Crystal record: Al8C3Ge3 (Cm)

This crystal was built from Al8C3Si3 (Cm; itself made from Al4C3 by substitution) by replacing Si by Ge.

We optimised the atoms and lattice with plane-wave PBE in VASP, keeping the symmetry. For comparison we relaxed it with the machine-learned potential PET-MAD-S 1.6.

Computing times, on virtual CPUs of a shared server
Method | k-points | One run
PBE (VASP) | 10×5×10 | 2.9 min on 12 CPUs
SCAN (VASP) | 10×5×10 | 7.3 min on 16 CPUs
PET-MAD-S 1.6 | n/a | under 1 s on 1 CPU
One run is the wall time to compute the 14-atom cell from scratch, at fixed geometry with those k-points, plus any analysis of its bands, orbitals and charges, which differs between methods.

A machine-learned potential finds that this structure, once disturbed, distorts and gains at least 13 meV per atom. The density of states is a broadened average over interpolated bands, and can be 20% or more from the value at the Fermi level itself. The formation energy's elemental references include diamond-cubic C.

data_Al8C3Ge3
_symmetry_space_group_name_H-M 'Cm'
_symmetry_Int_Tables_number 8
_cell_length_a 19.111
_cell_length_b 3.179
_cell_length_c 7.586
_cell_angle_alpha 90
_cell_angle_beta 95.66
_cell_angle_gamma 90
loop_
_atom_site_label
_atom_site_fract_x
_atom_site_fract_y
_atom_site_fract_z
C1 0.9973 0 0.9222
C2 0.8304 0 0.6234
C3 0.47 0 0.5619
Al1 0.3577 0 0.4849
Al2 0.2048 0 0.108
Al3 0.0044 0 0.4049
Al4 0.478 0 0.0892
Al5 0.805 0 0.8795
Al6 0.7256 0 0.5583
Al7 0.5397 0 0.7997
Al8 0.9342 0 0.7008
Ge1 0.1412 0 0.3784
Ge2 0.3425 0 0.1424
Ge3 0.6692 0 0.8464

Property | PBE | PET-MAD-S 1.6
Formation energy (eV/atom) | 0.107 | 0.067
Volume per atom (Å³) | 16.38 | 16.10
Density of states within 0.4 eV of E_F (states/eV per atom) | 0.18 | n/a

It has no band gap in PBE.

At 0 K, PET-MAD-S 1.6 finds it unstable against strain. In PBE it is unstable against its elements.